Relaxed structures: Ti3Ir

Biaxial strain was applied to Ti3Ir in the (001) plane. Positive strain is tensile. The atoms and the rest of the lattice relaxed, so that the only stress is the imposed one.

Ti3Ir (Pm-3n), relaxed in MS-PBEl (VASP):
{"group": "Pm-3n", "cell": {"a": 5.0}, "sites": [["Ir", "2a", 0, 0, 0], ["Ti", "6c", 0, 0.5, 0.25]]}

Ti3Ir (Pm-3n), +1.2% biaxial strain in the (001) plane, relaxed in r2SCAN (our DFT code):
{"group": "P4_2/mmc", "cell": {"a": 5.055, "c": 4.889}, "sites": [["Ir", "2c", 0, 0.5, 0], ["Ti", "2e", 0, 0, 0.25], ["Ti", "4k", 0.2507, 0.5, 0.5]]}

Ti3Ir (Pm-3n), +1.2% biaxial strain in the (001) plane, relaxed in PBEsol (our DFT code):
{"group": "P4_2/mmc", "cell": {"a": 5.015, "c": 4.861}, "sites": [["Ir", "2c", 0, 0.5, 0], ["Ti", "2e", 0, 0, 0.25], ["Ti", "4k", 0.2503, 0.5, 0.5]]}

Ti3Ir (Pm-3n), +2.4% biaxial strain in the (001) plane, relaxed in r2SCAN (our DFT code):
{"group": "P4_2/mmc", "cell": {"a": 5.115, "c": 4.804}, "sites": [["Ir", "2c", 0, 0.5, 0], ["Ti", "2e", 0, 0, 0.25], ["Ti", "4k", 0.2511, 0.5, 0.5]]}

Ti3Ir (Pm-3n), +2.4% biaxial strain in the (001) plane, relaxed in PBEsol (our DFT code):
{"group": "P4_2/mmc", "cell": {"a": 5.075, "c": 4.78}, "sites": [["Ir", "2c", 0, 0.5, 0], ["Ti", "2e", 0, 0, 0.25], ["Ti", "4k", 0.2506, 0.5, 0.5]]}

Ti3Ir (Pm-3n), +3.6% biaxial strain in the (001) plane, relaxed in r2SCAN (our DFT code):
{"group": "P4_2/mmc", "cell": {"a": 5.175, "c": 4.733}, "sites": [["Ir", "2c", 0, 0.5, 0], ["Ti", "2e", 0, 0, 0.25], ["Ti", "4k", 0.2513, 0.5, 0.5]]}

Ti3Ir (Pm-3n), +3.6% biaxial strain in the (001) plane, relaxed in PBEsol (our DFT code):
{"group": "P4_2/mmc", "cell": {"a": 5.134, "c": 4.711}, "sites": [["Ir", "2c", 0, 0.5, 0], ["Ti", "2e", 0, 0, 0.25], ["Ti", "4k", 0.2508, 0.5, 0.5]]}

Ti3Ir (Pm-3n), +3.6% biaxial strain in the (001) plane, relaxed in LDA (VASP):
{"group": "P4_2/mmc", "cell": {"a": 5.092, "c": 4.667}, "sites": [["Ir", "2c", 0, 0.5, 0], ["Ti", "2e", 0, 0, 0.25], ["Ti", "4k", 0.2507, 0.5, 0.5]]}

Ti3Ir (Pm-3n), +3.6% biaxial strain in the (001) plane, relaxed in MS-PBEl (VASP):
{"group": "P4_2/mmc", "cell": {"a": 5.18, "c": 4.76}, "sites": [["Ir", "2c", 0, 0.5, 0], ["Ti", "2e", 0, 0, 0.25], ["Ti", "4k", 0.2515, 0.5, 0.5]]}

Ti3Ir (Pm-3n), +3.6% biaxial strain in the (001) plane, relaxed in r2SCAN+D3(BJ)-ATM (our DFT code):
{"group": "P4_2/mmc", "cell": {"a": 5.159, "c": 4.721}, "sites": [["Ir", "2c", 0, 0.5, 0], ["Ti", "2e", 0, 0, 0.25], ["Ti", "4k", 0.2514, 0.5, 0.5]]}

Ti3Ir (Pm-3n), +3.6% biaxial strain in the (001) plane, relaxed in HSE06 (our DFT code):
{"group": "P4_2/mmc", "cell": {"a": 5.163, "c": 4.695}, "sites": [["Ir", "2c", 0, 0.5, 0], ["Ti", "2e", 0, 0, 0.25], ["Ti", "4k", 0.2521, 0.5, 0.5]]}

Ti3Ir (Pm-3n), +3.6% biaxial strain in the (001) plane, relaxed in HSE12s (our DFT code):
{"group": "P4_2/mmc", "cell": {"a": 5.158, "c": 4.688}, "sites": [["Ir", "2c", 0, 0.5, 0], ["Ti", "2e", 0, 0, 0.25], ["Ti", "4k", 0.2523, 0.5, 0.5]]}

Ti3Ir (Pm-3n), +3.6% biaxial strain in the (001) plane, other dimensions held, relaxed in r2SCAN (our DFT code):
{"group": "P4_2/mmc", "cell": {"a": 5.175, "c": 4.995}, "sites": [["Ir", "2c", 0, 0.5, 0], ["Ti", "2e", 0, 0, 0.25], ["Ti", "4k", 0.2506, 0.5, 0.5]]}

Ti3Ir (Pm-3n), +3.6% biaxial strain in the (001) plane, other dimensions held, relaxed in PBEsol (our DFT code):
{"group": "P4_2/mmc", "cell": {"a": 5.134, "c": 4.956}, "sites": [["Ir", "2c", 0, 0.5, 0], ["Ti", "2e", 0, 0, 0.25], ["Ti", "4k", 0.2503, 0.5, 0.5]]}
